Relaxed structures: Ag3Cu3Sn2

The amount of In in Ag3Cu3Sn2 was varied, by putting it in place of one Sn atom (site 2 of 2) in cells of 32 and 16 atoms. In each cell the atoms and the lattice relaxed.

In substituting for Sn (site 2 of 2) in Ag3Cu3Sn2 (Pm), 12.5% In, relaxed in PBEsol:
32
Lattice="4.8094 4.4443 -5.8503 4.8094 -4.4443 -5.8503 -4.9591 4.4443 -5.9837" pbc="T T T"
Ag 3.828 4.444 -16.135
Sn 3.009 2.223 -14.591
Cu 5.439 2.221 -13.363
Cu 4.01 4.444 -13.351
Sn 1.395 4.444 -11.987
Ag 3.249 2.235 -11.812
Ag 0.779 2.228 -10.295
Ag -0.99 4.444 -10.257
Ag 0.779 6.66 -10.295
Ag 3.869 0 -10.236
Ag 5.658 2.223 -10.228
Ag 3.903 4.444 -10.195
Cu 1.43 0 -8.799
Cu 1.434 4.444 -8.754
Sn 3.092 -2.223 -8.678
Cu 6.304 0 -8.716
Sn -1.801 2.222 -8.74
Sn 3.092 2.223 -8.678
Cu 0.63 2.223 -7.512
Cu -0.81 4.444 -7.462
Cu 5.518 -2.229 -7.434
Cu 4.077 0 -7.435
Cu 5.518 2.229 -7.434
Cu 4.094 4.444 -7.393
Sn 1.477 0 -6.076
In -3.387 4.444 -6.103
Sn 1.485 4.444 -6.057
Ag -1.561 2.21 -5.961
Ag 3.336 -2.213 -5.887
Ag 3.336 2.213 -5.887
Ag 0.849 2.221 -4.378
Cu 1.513 0 -2.818

In substituting for Sn (site 2 of 2) in Ag3Cu3Sn2 (Pm), 25% In, relaxed in PBEsol:
16
Lattice="-4.8848 4.4557 -0.0614 4.8848 4.4557 0.0614 -0.0691 -4.4557 -5.8832" pbc="T T T"
Ag 0.849 -2.223 -4.359
Ag 0.849 2.223 -4.359
Ag -0.928 0 -4.331
Ag -0.899 4.456 -4.34
Cu 1.507 4.456 -2.857
Cu 1.507 0 -2.831
Sn -1.725 2.233 -2.807
Sn 3.16 2.223 -2.746
Cu -0.724 0 -1.552
Cu 0.712 2.214 -1.573
Cu -0.722 4.456 -1.558
Cu 0.712 6.697 -1.573
In -3.313 4.456 -0.191
Sn 1.565 4.456 -0.153
Ag -1.483 2.234 -0.035
Ag -1.483 6.677 -0.035
